Relaxed structures: Hf3Co7Ni2

In Hf3Co7Ni2, one Ni atom in 6 was replaced by Zn or Ru. All runs used one cell of 36 atoms, in which the atoms and the lattice relaxed.

Zn substituting for Ni in Hf3Co7Ni2 (C2/m), 1 in 6, spin-polarized, relaxed in r2SCAN:
36
Lattice="0.0001 8.1969 0.0011 7.0989 4.0986 0.0023 -2.3682 -1.3673 -8.1256" pbc="T T T"
Ni -0.051 0.026 -8.123
Ni 4.73 8.14 -8.121
Co -1.177 0.679 -6.082
Co 1.18 0.681 -6.122
Co 2.366 2.733 -6.122
Co -1.186 4.78 -6.122
Co 1.184 4.781 -6.122
Co 3.54 4.776 -6.08
Co -0.002 6.833 -6.121
Co 4.733 6.838 -6.08
Co 3.551 8.877 -6.12
Hf 0.012 2.739 -4.769
Hf 2.353 6.837 -4.767
Hf 4.732 10.914 -4.766
Co 2.366 1.366 -4.065
Co 0 5.465 -4.065
Co 4.73 5.463 -4.047
Hf 2.38 4.106 -3.353
Hf -0.005 8.187 -3.353
Hf 4.722 8.197 -3.351
Co 1.187 2.049 -2.044
Co 3.549 2.051 -2.001
Co 0.002 4.102 -2.044
Co 4.735 4.095 -1.999
Co 1.185 6.147 -2.001
Co 5.915 6.147 -2.041
Co 3.548 6.151 -1.999
Co 2.36 8.196 -2.002
Co 5.912 10.241 -2.001
Zn 0 2.732 -0.009
Hf 2.454 4.149 -0.002
Ni 4.781 5.493 0.002
Ni 2.365 6.833 0.001
Hf 4.645 8.246 0.001
Ni 4.734 10.927 0.002
Hf 7.098 12.195 0.002

Zn substituting for Ni in Hf3Co7Ni2 (C2/m), 1 in 6, spin-polarized, relaxed in PBEsol:
36
Lattice="0.0001 8.1897 -0.0003 7.0926 4.0949 -0.0006 -2.3637 -1.3647 -7.8179" pbc="T T T"
Ni -0.003 5.462 -7.804
Zn 4.733 5.462 -7.783
Ni 2.364 9.551 -7.805
Co 2.363 2.74 -5.867
Co -1.194 4.776 -5.867
Co 1.19 4.771 -5.867
Co 0.003 6.836 -5.868
Co 1.175 8.862 -5.867
Co 3.557 8.869 -5.868
Co -1.159 0.666 -5.802
Co 3.523 4.764 -5.802
Co 4.726 6.853 -5.802
Hf 0.012 2.737 -4.578
Hf 2.353 6.831 -4.563
Hf 4.728 10.907 -4.563
Co 2.362 1.366 -3.913
Co 0 5.457 -3.913
Co 4.734 5.463 -3.894
Hf 2.376 4.102 -3.263
Hf -0.005 8.186 -3.261
Hf 4.723 8.188 -3.262
Co 1.174 2.052 -1.998
Co 3.555 2.054 -1.962
Co 0 4.086 -1.998
Co 4.73 4.082 -1.951
Co 1.192 6.146 -1.962
Co 5.921 6.148 -1.987
Co 3.536 6.151 -1.951
Co 2.363 8.179 -1.962
Co 5.901 10.242 -1.962
Ni 2.32 1.391 -0.018
Hf 2.448 4.143 -0.01
Ni 0 5.408 -0.018
Ni 4.773 5.486 -0.014
Hf -0.001 8.095 -0.004
Hf 4.646 8.236 -0.004

Ru substituting for Ni in Hf3Co7Ni2 (C2/m), 1 in 6, spin-polarized, relaxed in r2SCAN:
36
Lattice="-0.0053 8.2227 -0.0013 7.1131 4.1067 -0.0026 -2.3689 -1.3677 -8.0903" pbc="T T T"
Ru 4.745 5.481 -8.027
Co 2.36 2.745 -6.103
Co -1.195 4.806 -6.101
Co 1.183 4.784 -6.103
Co 0.008 6.857 -6.098
Co 1.185 8.898 -6.103
Co 3.563 8.914 -6.099
Co -1.155 0.668 -6.014
Co 3.53 4.78 -6.005
Co 4.74 6.885 -6.017
Hf 0.023 2.755 -4.744
Hf 2.337 6.87 -4.742
Hf 4.738 10.924 -4.743
Co 2.368 1.372 -4.057
Co -0.003 5.478 -4.057
Co 4.745 5.482 -4.044
Hf 2.381 4.117 -3.361
Hf -0.004 8.21 -3.356
Hf 4.728 8.227 -3.357
Co 5.922 6.161 -2.056
Co 1.188 2.053 -2.041
Co -0.003 4.115 -2.041
Co 4.738 4.097 -2.012
Co 1.183 6.171 -2.002
Co 3.543 6.167 -2.012
Co 2.37 8.219 -2.002
Co 3.555 10.275 -2.003
Co 5.923 10.279 -2.004
Ni 2.359 1.375 -0.002
Hf 2.416 4.137 -0.024
Ni -0.004 5.469 -0.002
Ni 4.755 5.487 -0.011
Ni 2.369 6.853 -0.002
Hf -0.003 8.172 -0.017
Hf 4.696 8.247 -0.019
Ni 4.739 10.961 -0.003

Ru substituting for Ni in Hf3Co7Ni2 (C2/m), 1 in 6, spin-polarized, relaxed in PBEsol:
36
Lattice="0.0008 8.1778 0.0002 7.0834 4.0896 0.0004 -2.3615 -1.3634 -7.7965" pbc="T T T"
Ru -2.356 1.365 -7.791
Hf 0.062 2.762 -7.789
Ni -0.004 5.454 -7.782
Ni 2.361 9.536 -7.782
Co -1.159 0.671 -5.812
Co 1.168 0.68 -5.839
Co 2.362 2.736 -5.84
Co -1.188 4.761 -5.839
Co 1.19 4.766 -5.84
Co 3.518 4.757 -5.822
Co -0.001 6.831 -5.848
Co 4.724 6.839 -5.811
Co 3.555 8.85 -5.847
Hf 0.002 2.727 -4.525
Hf 2.359 6.817 -4.54
Hf 4.723 10.901 -4.54
Co 4.697 5.438 -3.89
Co 0.001 5.481 -3.916
Co 2.387 9.527 -3.916
Hf -0.001 0.003 -3.247
Hf 2.358 4.087 -3.247
Hf 4.725 8.176 -3.247
Co 1.187 2.039 -1.982
Co 3.551 2.051 -1.957
Co -0.001 4.097 -1.982
Co 4.721 4.076 -1.952
Co 1.191 6.139 -1.957
Co 3.53 6.139 -1.952
Co 5.898 6.131 -1.975
Co 2.363 8.166 -1.956
Co 5.894 10.23 -1.956
Ni 2.343 1.376 -0.017
Ni 0.003 5.43 -0.017
Ni 4.738 5.461 -0.015
Hf 4.664 8.209 0.001
Hf 7.081 12.201 0.001
